Relaxed structures: MgZnO2

Films of MgZnO2 with (11-20) faces were cut to different thicknesses. Each has the bulk's composition, and bare surfaces. Indices refer to the conventional cell of the ordered crystal (R3m). On the cubic axes of the simpler crystal in which Mg and Zn aren't told apart, (11-20) is of the type {110}. The in-plane lattice was held at the bulk's, and all atoms relaxed.

MgZnO2 (R3m), relaxed in PBE (VASP):
{"group": "R3m", "cell": {"a": 3.268, "c": 31.914}, "sites": [["Mg", "3a", 0, 0, 0.2504], ["Mg", "3a", 0, 0, 0.5006], ["O", "3a", 0, 0, 0.1879], ["O", "3a", 0, 0, 0.4382], ["O", "3a", 0, 0, 0.6872], ["O", "3a", 0, 0, 0.9365], ["Zn", "3a", 0, 0, 0.7499], ["Zn", "3a", 0, 0, 0.9993]]}

The (11-20) surface of MgZnO2 (R3m), 4.9 Å film, relaxed in PBE (VASP):
24
Lattice="10.804 0 0 -0.9883 5.5729 0 0 0 16.2677" pbc="T T F"
O 7.307 0.271 6.503
O 1.468 3.067 6.538
O 9.316 4.5 6.475
Mg 5.434 0.053 6.642
Mg 2.469 1.46 6.625
O 4.346 1.592 6.565
Zn -0.395 2.989 6.702
Zn 7.452 4.374 6.713
O 1.942 0.291 8.134
Zn 7.813 1.351 8.134
O 9.784 1.713 8.134
Mg 4.886 2.702 8.134
O 6.841 3.084 8.134
Mg 1.958 4.152 8.134
O 3.914 4.435 8.134
Zn 9.795 5.566 8.134
Mg 5.434 0.053 9.626
Mg 2.469 1.46 9.642
Zn -0.395 2.989 9.565
Zn 7.452 4.374 9.555
O 4.346 1.592 9.703
O 1.468 3.067 9.73
O 7.307 0.271 9.765
O 9.316 4.5 9.793

The (11-20) surface of MgZnO2 (R3m), 6.5 Å film, relaxed in PBE (VASP):
32
Lattice="10.804 0 0 -0.9883 5.5729 0 0 0 17.9016" pbc="T T F"
O 7.313 0.258 6.491
O 1.465 3.078 6.547
O 9.316 4.505 6.48
Mg 2.472 1.481 6.631
O 4.349 1.607 6.565
Mg 5.44 0.074 6.675
Zn -0.395 2.997 6.751
Zn 7.458 4.366 6.789
Zn 7.833 1.365 8.034
Zn 0.003 0.005 8.078
O 1.967 0.323 8.13
O 9.795 1.722 8.137
Mg 4.886 2.731 8.079
O 6.84 3.084 8.149
Mg 1.952 4.166 8.111
O 3.913 4.463 8.138
O 7.334 0.297 9.753
Mg 2.446 1.379 9.791
O 4.407 1.676 9.764
Zn -0.491 2.792 9.823
O 1.472 3.109 9.772
O 9.301 4.509 9.764
Mg 4.392 5.517 9.823
Zn 7.339 4.151 9.868
Zn 7.953 1.579 11.112
Zn 0.099 0.211 11.151
Mg 4.945 2.86 11.226
Mg 1.978 4.267 11.271
O 3.855 4.393 11.336
O 1.959 0.292 11.355
O 9.81 1.719 11.421
O 6.819 3.045 11.411

The (11-20) surface of MgZnO2 (R3m), 8.2 Å film, relaxed in PBE (VASP):
40
Lattice="10.804 0 0 -0.9883 5.5729 0 0 0 19.5354" pbc="T T F"
O 7.315 0.28 6.502
O 1.464 3.078 6.541
O 9.327 4.514 6.475
Mg 2.475 1.484 6.632
O 4.35 1.621 6.57
Mg 5.442 0.089 6.665
Zn -0.398 2.993 6.733
Zn 7.468 4.391 6.758
O 1.969 0.321 8.128
Zn 7.831 1.363 8.082
O 9.801 1.717 8.126
Mg 4.884 2.74 8.096
O 6.842 3.096 8.123
Mg 1.951 4.164 8.11
O 3.91 4.474 8.129
Zn -0.982 5.567 8.104
O 7.337 0.321 9.768
Mg 2.436 1.37 9.768
O 4.407 1.706 9.768
Zn -0.48 2.773 9.768
O 1.495 3.127 9.768
Zn 7.347 4.154 9.768
O 9.321 4.513 9.768
Mg 4.391 5.532 9.768
O 1.969 0.321 11.407
O 9.801 1.717 11.409
Mg 4.884 2.74 11.439
O 6.842 3.096 11.413
Mg 1.951 4.164 11.425
O 3.91 4.474 11.407
Zn -0.982 5.567 11.432
Zn 7.831 1.363 11.453
Zn -0.398 2.993 12.802
Zn 7.468 4.391 12.778
Mg 5.442 0.089 12.87
Mg 2.475 1.484 12.904
O 7.315 0.28 13.033
O 4.35 1.621 12.965
O 1.464 3.078 12.994
O 9.327 4.514 13.06
